Ta3Nb4Rh6 (R-3m)

Ta3Nb4Rh6 was built from Ta3Nb4Co6 (R-3m) by replacing Co by Rh.

Method
We optimised the atoms and lattice with plane-wave r2SCAN in VASP, keeping the symmetry. For comparison we relaxed it with the machine-learned potential PET-OMat-S.

Computing times, on virtual CPUs of a shared Intel Xeon server
Method | k-points | One run
r2SCAN (VASP) | 8×8×8 | 5 min on 16 CPUs
PET-OMat-S | n/a | under 1 s on 1 CPU
One run is the wall time to compute the 13-atom cell from scratch, at fixed geometry with those k-points, plus any analysis of its bands, orbitals and charges, which differs between methods.

The density of states is a broadened average over interpolated bands, and can be 20% or more from the value at the Fermi level itself.

Properties
Property | Method and value
Formation energy (eV/atom) | r2SCAN gives −0.453, PET-OMat-S gives −0.417
Volume per atom (Å³) | r2SCAN gives 16.11, PET-OMat-S gives 16.40
Bulk modulus (GPa) | PET-OMat-S gives 220
Density of states within 0.4 eV of E_F (states/eV per atom) | r2SCAN gives 0.83

It has no band gap in r2SCAN, and the states at the Fermi level are mainly Nb d and Rh d.

Stability
At 0 K, PET-OMat-S finds no imaginary vibration in a supercell of 52 atoms.

Structure
The crystal is trigonal (R-3m). Its primitive cell in POSCAR format:
Ta3Nb4Rh6
1.0
5.2358 0 0
2.6179 -4.5343 0
0 3.0229 -8.8213
Rh Nb Ta
6 4 3
Direct
0.418 0.6725 0.763
0.582 0.3275 0.237
0.9095 0.6725 0.763
0.0905 0.3275 0.237
0.9095 0.181 0.763
0.0905 0.819 0.237
0.3488 0.3024 0.9536
0.6512 0.6976 0.0464
0.4523 0.0955 0.6432
0.5477 0.9045 0.3568
0 0 0
0.1666 0.6668 0.5003
0.8334 0.3332 0.4997